Relaxed structures: WVS4

Biaxial strain was applied to WVS4 in the (10-10) plane. Positive strain is tensile. The atoms and the rest of the lattice relaxed, so that the only stress is the imposed one.

WVS4 (P-6m2), -3% biaxial strain in the (10-10) plane, spin-polarized, relaxed in PBE+D3(BJ):
{"group": "Amm2", "cell": {"a": 11.498, "b": 3.053, "c": 5.496}, "sites": [["S", "4c", 0.1284, 0, 0.33], ["S", "4c", 0.3625, 0, 0.0034], ["V", "2a", 0, 0, 0.9991], ["W", "2b", 0.5, 0, 0.3342]]}

WVS4 (P-6m2), -1.5% biaxial strain in the (10-10) plane, spin-polarized, relaxed in PBE+D3(BJ):
{"group": "Amm2", "cell": {"a": 11.676, "b": 3.1, "c": 5.473}, "sites": [["S", "4c", 0.1266, 0, 0.3317], ["S", "4c", 0.3648, 0, 0.0017], ["V", "2a", 0, 0, 0.9996], ["W", "2b", 0.5, 0, 0.3338]]}

WVS4 (P-6m2), +1.5% biaxial strain in the (10-10) plane, spin-polarized, relaxed in PBE+D3(BJ):
{"group": "Amm2", "cell": {"a": 12.031, "b": 3.194, "c": 5.429}, "sites": [["S", "4c", 0.1228, 0, 0.3353], ["S", "4c", 0.3694, 0, 0.9981], ["V", "2a", 0, 0, 0.0006], ["W", "2b", 0.5, 0, 0.3326]]}

WVS4 (P-6m2), +3% biaxial strain in the (10-10) plane, spin-polarized, relaxed in PBE+D3(BJ):
{"group": "Amm2", "cell": {"a": 12.209, "b": 3.242, "c": 5.406}, "sites": [["S", "4c", 0.121, 0, 0.6625], ["S", "4c", 0.3717, 0, 0.004], ["V", "2a", 0, 0, 0.9986], ["W", "2b", 0.5, 0, 0.6683]]}

WVS4 (P-6m2), +3% biaxial strain in the (10-10) plane, other dimensions held, spin-polarized, relaxed in PBE+D3(BJ):
{"group": "Amm2", "cell": {"a": 12.209, "b": 3.242, "c": 5.451}, "sites": [["S", "4c", 0.1207, 0, 0.6636], ["S", "4c", 0.3721, 0, 0.003], ["V", "2a", 0, 0, 0.999], ["W", "2b", 0.5, 0, 0.6678]]}
